Relaxed structures: MgVF5

In MgVF5, a fraction x of the Mg atoms was replaced by Zn. Every composition used one cell of 14 atoms with 2 of these sites, and the atoms and the lattice relaxed.

MgVF5 (C2/c), spin-polarized, relaxed in r2SCAN (VASP):
{"group": "C2/c", "cell": {"a": 8.476, "b": 6.09, "c": 7.393, "beta": 116.43}, "sites": [["F", "4e", 0, 0.1301, 0.25], ["F", "8f", 0.0212, 0.3046, 0.951], ["F", "8f", 0.2478, 0.0353, 0.636], ["Mg", "4e", 0, 0.4686, 0.25], ["V", "4a", 0, 0, 0]]}

MgVF5 (C2/c), spin-polarized, relaxed in PBEsol (GPAW):
{"group": "C2/c", "cell": {"a": 8.489, "b": 6.147, "c": 7.347, "beta": 116.04}, "sites": [["F", "4e", 0, 0.1253, 0.75], ["F", "8f", 0.0182, 0.3054, 0.4543], ["F", "8f", 0.2467, 0.0324, 0.1328], ["Mg", "4e", 0, 0.4687, 0.75], ["V", "4a", 0, 0, 0]]}

MgVF5 (C2/c), spin-polarized, relaxed in LDA+U (SIESTA):
{"group": "C2/c", "cell": {"a": 8.414, "b": 6.071, "c": 7.292, "beta": 116.07}, "sites": [["F", "4e", 0, 0.127, 0.25], ["F", "8f", 0.0236, 0.3067, 0.9568], ["F", "8f", 0.2473, 0.0385, 0.6377], ["Mg", "4e", 0, 0.4659, 0.25], ["V", "4a", 0, 0, 0]]}

MgZnV2F10 (C2), spin-polarized, relaxed in PBEsol (GPAW):
{"group": "C2", "cell": {"a": 8.499, "b": 6.156, "c": 7.38, "beta": 116.12}, "sites": [["F", "2a", 0, 0.1216, 0], ["F", "2b", 0, 0.8772, 0.5], ["F", "4c", 0.0215, 0.6971, 0.2017], ["F", "4c", 0.0215, 0.3056, 0.7119], ["F", "4c", 0.2466, 0.0371, 0.386], ["F", "4c", 0.2467, 0.9648, 0.8837], ["Mg", "2a", 0, 0.4672, 0], ["V", "4c", 0.0008, 0.9982, 0.7511], ["Zn", "2b", 0, 0.5281, 0.5]]}

MgZnV2F10 (C2), spin-polarized, relaxed in LDA+U (SIESTA):
{"group": "C2", "cell": {"a": 8.419, "b": 6.069, "c": 7.33, "beta": 116.23}, "sites": [["F", "2a", 0, 0.124, 0], ["F", "2b", 0, 0.8757, 0.5], ["F", "4c", 0.027, 0.307, 0.7138], ["F", "4c", 0.0283, 0.6953, 0.2047], ["F", "4c", 0.2471, 0.9577, 0.889], ["F", "4c", 0.2476, 0.0444, 0.3916], ["Mg", "2a", 0, 0.4645, 0], ["V", "4c", 0.0004, 0.9983, 0.7509], ["Zn", "2b", 0, 0.5304, 0.5]]}

ZnVF5 (C2/c), spin-polarized, relaxed in LDA+U (SIESTA):
{"group": "C2/c", "cell": {"a": 8.41, "b": 6.066, "c": 7.364, "beta": 116.28}, "sites": [["F", "4e", 0, 0.1214, 0.25], ["F", "8f", 0.0328, 0.3049, 0.9618], ["F", "8f", 0.2472, 0.0493, 0.6429], ["V", "4a", 0, 0, 0], ["Zn", "4e", 0, 0.4681, 0.25]]}
